Crystal record: ScZrSe3 (P-6c2)

The starting structure is a calculated one from the Alexandria database (agm003726472).

r2SCAN: meta-GGA DFT (our DFT code), gave the structure
HSE06: hybrid DFT (our DFT code), relaxed for itself
PBEsol: plane-wave DFT (our DFT code), relaxed for itself
SevenNet-0: machine-learned potential, relaxed for itself

Computing times, on virtual CPUs of a shared AMD EPYC server
Method | k-points | One run
r2SCAN (our DFT code) | 6×6×5 | 53 s on 1 CPU
PBEsol (our DFT code) | 6×6×5 | 34 s on 1 CPU
SCAN (VASP) | 6×6×5 | not given
mBEEF (VASP) | 6×6×5 | not given
HSE06 (our DFT code) | 6×6×5 | 62 s on 8 CPUs
HISS (our DFT code) | 6×6×5 | 74 s on 8 CPUs
SevenNet-0 | n/a | under 1 s on 1 CPU
One run is the wall time to compute the 10-atom cell from scratch, at fixed geometry with those k-points, plus any analysis of its bands, orbitals and charges, which differs between methods.

HSE06 tends to make a metal's bands too wide and its moments too large, so a GGA is often nearer to measurement. The density of states is a broadened average over interpolated bands, and can be 20% or more from the value at the Fermi level itself.

The crystal is hexagonal, P-6c2 (No. 188), with a = 6.616 Å, c = 6.429 Å. Its sites are Sc 2e (2/3, 1/3, 0); Se 6k (0.3347, 0.0025, 1/4); Zr 2a (0, 0, 0).

Property | Method and value
Formation energy (eV/atom) | r2SCAN gives −1.736, HSE06 gives −1.700, PBEsol gives −1.528, SevenNet-0 gives −1.482
Volume per atom (Å³) | r2SCAN gives 24.37, HSE06 gives 24.14, PBEsol gives 23.21, SevenNet-0 gives 24.76
Bulk modulus (GPa) | r2SCAN gives 47, PBEsol gives 47, SevenNet-0 gives 29
Density of states within 0.4 eV of E_F (states/eV per atom) | r2SCAN gives 0.28, HSE06 gives 0.23, PBEsol gives 0.31
Shear modulus (GPa) | r2SCAN gives 36, PBEsol gives 36, SevenNet-0 gives 23
Debye temperature from elasticity (K) | r2SCAN gives 302, PBEsol gives 298, SevenNet-0 gives 239

It has no band gap in r2SCAN, and the states at the Fermi level are mainly Zr d and Sc d. It has none in HSE06 or HISS either.

At 0 K, PBEsol finds no imaginary vibration at the zone centre.